Relaxed structures: C8H10N2O6

A uniaxial stress strained C8H10N2O6 along [100]. Positive strain is tensile. The atoms and the rest of the lattice relaxed, so that the only stress is the imposed one.

C8H10N2O6 (P1), relaxed in r2SCAN+D3(BJ):
26
Lattice="4.8316 -0.0036 0.0092 -0.5894 5.292 -0.0872 -2.2713 -0.7089 9.1084" pbc="T T T"
H 3.697 1.036 0.068
O 2.051 3.773 0.32
C 2.236 2.577 0.418
O 1.638 1.789 1.296
H -0.116 4.596 1.273
H 1.013 2.358 1.889
C -0.54 4.283 2.219
H 3.337 0.494 2.436
N -0.009 3.2 2.783
C 3.227 4.941 2.825
C -0.496 2.793 3.96
N 2.727 4.528 3.987
H -0.047 1.932 4.437
C -1.549 3.467 4.559
H 2.108 -0.062 4.845
O 1.31 0.377 5.341
H 2.871 3.155 5.519
C 1.24 -0.121 6.55
O -0.616 1.391 6.738
O 1.417 4.317 6.883
H -1.429 1.567 7.253
C 0.166 0.47 7.445
H -0.425 -0.365 7.842
H 1.506 2.841 7.841
O 1.924 2.012 8.159
C 0.934 1.128 8.622

C8H10N2O6 (P1), -2.4% uniaxial strain along [100], relaxed in r2SCAN+D3(BJ):
26
Lattice="4.7151 -0.0231 0.0095 -0.5985 5.3365 -0.0574 -2.214 -0.6499 9.2078" pbc="T T T"
H 3.627 1.039 0.057
O 1.991 3.77 0.35
C 2.163 2.571 0.427
O 1.564 1.777 1.299
H -0.134 4.604 1.313
H 0.957 2.35 1.907
C -0.546 4.305 2.268
H 3.263 0.49 2.474
N -0.03 3.213 2.83
C 3.133 4.974 2.891
C -0.504 2.827 4.018
N 2.648 4.581 4.066
H -0.065 1.959 4.493
C -1.525 3.53 4.634
H 2.071 -0.03 4.924
O 1.289 0.425 5.428
H 2.791 3.216 5.605
C 1.218 -0.069 6.639
O -0.606 1.475 6.817
O 1.373 4.4 6.999
H -1.413 1.677 7.335
C 0.153 0.542 7.532
H -0.458 -0.284 7.919
H 1.465 2.917 7.953
O 1.893 2.09 8.265
C 0.913 1.19 8.718

C8H10N2O6 (P1), -1.2% uniaxial strain along [100], relaxed in r2SCAN+D3(BJ):
26
Lattice="4.7729 -0.0152 0.0112 -0.5957 5.3047 -0.0755 -2.2387 -0.6825 9.174" pbc="T T T"
H 3.659 1.031 0.061
O 2.016 3.765 0.333
C 2.197 2.568 0.421
O 1.602 1.778 1.298
H -0.134 4.585 1.29
H 0.986 2.349 1.899
C -0.548 4.282 2.244
H 3.292 0.484 2.459
N -0.018 3.199 2.81
C 3.176 4.944 2.862
C -0.495 2.805 3.995
N 2.687 4.544 4.033
H -0.047 1.944 4.474
C -1.53 3.494 4.604
H 2.093 -0.048 4.898
O 1.303 0.4 5.398
H 2.841 3.183 5.574
C 1.23 -0.1 6.607
O -0.609 1.428 6.791
O 1.395 4.342 6.948
H -1.42 1.616 7.307
C 0.161 0.5 7.501
H -0.44 -0.332 7.889
H 1.49 2.868 7.909
O 1.912 2.043 8.23
C 0.925 1.15 8.685

C8H10N2O6 (P1), -1.2% uniaxial strain along [100], relaxed in rVV10:
26
Lattice="4.7977 -0.0007 -0.0047 -0.5825 5.2775 -0.0622 -2.2831 -0.6648 9.2851" pbc="T T T"
H 3.676 1.002 0.057
O 2.021 3.764 0.334
C 2.213 2.557 0.425
O 1.627 1.759 1.326
H -0.133 4.586 1.322
H 1.005 2.335 1.936
C -0.552 4.28 2.281
H 3.274 0.519 2.455
N -0.013 3.192 2.856
C 3.183 4.955 2.88
C -0.493 2.8 4.053
N 2.691 4.556 4.064
H -0.037 1.939 4.54
C -1.539 3.491 4.662
H 2.081 -0.013 4.936
O 1.282 0.426 5.456
H 2.862 3.197 5.626
C 1.217 -0.088 6.676
O -0.645 1.447 6.877
O 1.411 4.321 7.024
H -1.465 1.623 7.407
C 0.141 0.505 7.586
H -0.462 -0.339 7.967
H 1.499 2.885 8.011
O 1.915 2.048 8.352
C 0.901 1.149 8.79

C8H10N2O6 (P1), +1.2% uniaxial strain along [100], relaxed in r2SCAN+D3(BJ):
26
Lattice="4.888 0.005 0.0163 -0.5862 5.2424 -0.1088 -2.2848 -0.7431 9.1207" pbc="T T T"
H 3.72 1.015 0.067
O 2.071 3.755 0.305
C 2.265 2.561 0.413
H -0.138 4.548 1.25
O 1.672 1.778 1.298
H 1.04 2.346 1.885
C -0.55 4.236 2.201
H 3.348 0.475 2.437
N 0.006 3.175 2.779
C 3.263 4.889 2.812
C -0.471 2.77 3.96
N 2.774 4.477 3.979
H -0.002 1.923 4.442
C -1.533 3.43 4.556
H 2.147 -0.07 4.856
O 1.344 0.362 5.351
H 2.956 3.129 5.528
C 1.264 -0.153 6.552
O -0.611 1.343 6.752
O 1.443 4.231 6.859
H -1.429 1.499 7.264
C 0.181 0.422 7.45
H -0.399 -0.421 7.843
H 1.538 2.774 7.834
O 1.95 1.952 8.176
C 0.951 1.075 8.632

C8H10N2O6 (P1), +1.2% uniaxial strain along [100], relaxed in rVV10:
26
Lattice="4.9135 0.0207 0.0008 -0.572 5.2154 -0.0939 -2.3282 -0.7224 9.2209" pbc="T T T"
H 3.736 0.985 0.065
O 2.077 3.755 0.309
C 2.281 2.551 0.415
O 1.696 1.757 1.322
H -0.142 4.548 1.276
H 1.057 2.33 1.917
C -0.557 4.236 2.235
H 3.329 0.515 2.43
N 0.011 3.168 2.818
C 3.27 4.904 2.829
C -0.466 2.767 4.013
N 2.783 4.497 4.012
H 0.011 1.92 4.505
C -1.536 3.43 4.612
H 2.133 -0.035 4.89
O 1.32 0.392 5.401
H 2.984 3.152 5.582
C 1.25 -0.139 6.614
O -0.647 1.359 6.829
O 1.465 4.214 6.924
H -1.475 1.504 7.355
C 0.164 0.429 7.529
H -0.419 -0.425 7.916
H 1.553 2.796 7.929
O 1.958 1.962 8.289
C 0.929 1.079 8.729

C8H10N2O6 (P1), +2.4% uniaxial strain along [100], relaxed in r2SCAN+D3(BJ):
26
Lattice="4.9455 0.0167 0.0213 -0.5801 5.2285 -0.1211 -2.3034 -0.7687 9.0725" pbc="T T T"
H 3.755 1.018 0.074
O 2.101 3.76 0.296
C 2.3 2.567 0.409
H -0.121 4.553 1.237
O 1.711 1.786 1.298
H 1.071 2.352 1.878
C -0.54 4.234 2.183
H 3.392 0.481 2.425
N 0.02 3.171 2.76
C 3.316 4.883 2.789
C -0.465 2.758 3.935
N 2.819 4.463 3.949
H 0.008 1.913 4.419
C -1.542 3.402 4.521
H 2.166 -0.082 4.822
O 1.357 0.345 5.312
H 2.995 3.104 5.492
C 1.281 -0.174 6.512
O -0.602 1.309 6.715
O 1.475 4.2 6.801
H -1.424 1.454 7.225
C 0.2 0.395 7.412
H -0.375 -0.45 7.808
H 1.567 2.749 7.785
O 1.975 1.926 8.13
C 0.971 1.055 8.589

C8H10N2O6 (P1), +2.4% uniaxial strain along [100], relaxed in rVV10:
26
Lattice="4.9713 0.0271 0.0056 -0.5717 5.1907 -0.1083 -2.3465 -0.7467 9.185" pbc="T T T"
H 3.772 0.982 0.073
O 2.107 3.752 0.304
C 2.318 2.55 0.418
O 1.734 1.76 1.328
H -0.126 4.54 1.262
H 1.087 2.333 1.915
C -0.551 4.222 2.214
H 3.38 0.518 2.415
N 0.02 3.157 2.802
C 3.321 4.885 2.802
C -0.468 2.746 3.99
N 2.822 4.467 3.977
H 0.009 1.901 4.485
C -1.552 3.397 4.577
H 2.155 -0.051 4.861
O 1.337 0.37 5.369
H 3.013 3.117 5.543
C 1.268 -0.161 6.583
O -0.644 1.323 6.805
O 1.485 4.17 6.88
H -1.475 1.455 7.328
C 0.181 0.399 7.5
H -0.394 -0.459 7.891
H 1.583 2.761 7.891
O 1.983 1.927 8.256
C 0.949 1.051 8.699

C8H10N2O6 (P1), +2.4% uniaxial strain along [100], other dimensions held, relaxed in r2SCAN+D3(BJ):
26
Lattice="4.9492 -0.0025 0.0135 -0.6023 5.2822 -0.0864 -2.3197 -0.7059 9.1205" pbc="T T T"
H 3.747 1.033 0.093
O 2.098 3.778 0.286
C 2.288 2.586 0.404
O 1.685 1.812 1.293
H -0.185 4.601 1.261
H 1.049 2.382 1.863
C -0.59 4.285 2.215
H 3.385 0.474 2.436
N -0.026 3.217 2.779
C 3.284 4.925 2.83
C -0.494 2.813 3.966
N 2.804 4.516 4.003
H -0.024 1.965 4.447
C -1.556 3.469 4.571
H 2.157 -0.059 4.876
O 1.357 0.376 5.36
H 3 3.158 5.543
C 1.283 -0.124 6.571
O -0.606 1.362 6.753
O 1.459 4.315 6.906
H -1.425 1.516 7.263
C 0.195 0.454 7.463
H -0.381 -0.391 7.858
H 1.555 2.825 7.857
O 1.96 1.994 8.185
C 0.951 1.125 8.644

C8H10N2O6 (P1), +2.4% uniaxial strain along [100], other dimensions held, relaxed in rVV10:
26
Lattice="4.975 0 -0.0007 -0.6026 5.2615 -0.078 -2.3586 -0.6911 9.2303" pbc="T T T"
H 3.763 1.003 0.089
O 2.103 3.778 0.288
C 2.304 2.576 0.409
O 1.707 1.794 1.323
H -0.202 4.603 1.286
H 1.062 2.369 1.898
C -0.608 4.284 2.247
H 3.367 0.491 2.44
N -0.031 3.214 2.82
C 3.28 4.924 2.848
C -0.502 2.81 4.018
N 2.798 4.513 4.032
H -0.02 1.962 4.504
C -1.573 3.467 4.625
H 2.149 -0.04 4.918
O 1.34 0.394 5.415
H 3.015 3.159 5.594
C 1.273 -0.117 6.64
O -0.644 1.37 6.836
O 1.461 4.292 6.976
H -1.471 1.516 7.36
C 0.177 0.454 7.547
H -0.403 -0.4 7.937
H 1.569 2.833 7.951
O 1.968 1.994 8.302
C 0.93 1.121 8.747
